Crystal record: TaNbRuN3 (P-6)

The starting structure is that of TaN (P-62m), with 1/3 of the Ta replaced by Ru and 1/3 of the Ta replaced by Nb in one ordered arrangement.

PBEsol: plane-wave DFT (GPAW), gave the structure
PET-OMat-S: machine-learned potential, relaxed for itself

Computing times, on virtual CPUs of a shared server
Method | k-points | One run
PBEsol (GPAW) | 8×8×12 | 2.6 min on 6 CPUs
r2SCAN+rVV10 (VASP) | 8×8×12 | not given
PET-OMat-S | n/a | under 1 s on 1 CPU
One run is the wall time to compute the 6-atom cell from scratch, at fixed geometry with those k-points, plus any analysis of its bands, orbitals and charges, which differs between methods.

A machine-learned potential finds that this structure, once disturbed, distorts and gains at least 106 meV per atom. The density of states is a broadened average over interpolated bands, and can be 20% or more from the value at the Fermi level itself.

Property | Method and value
Formation energy (eV/atom) | PBEsol gives −0.523, PET-OMat-S gives −0.366
Volume per atom (Å³) | PBEsol gives 11.02, PET-OMat-S gives 11.48
Density of states at E_F (states/eV per atom) | PBEsol gives 0.66

It has no band gap in PBEsol.

At 0 K, PET-OMat-S finds it unstable, with imaginary vibration at the zone centre (down to 149i cm⁻¹).

The crystal is hexagonal (P-6). Its primitive cell in POSCAR format:
TaNbRuN3
1.0
5.0951 0 0
-2.5476 4.4125 0
0 0 2.9402
N Nb Ru Ta
3 1 1 1
Direct
0.3874 0.9944 0
0.607 0.6126 0
0.0056 0.393 0
0 0 0
0.6667 0.3333 0.5
0.3333 0.6667 0.5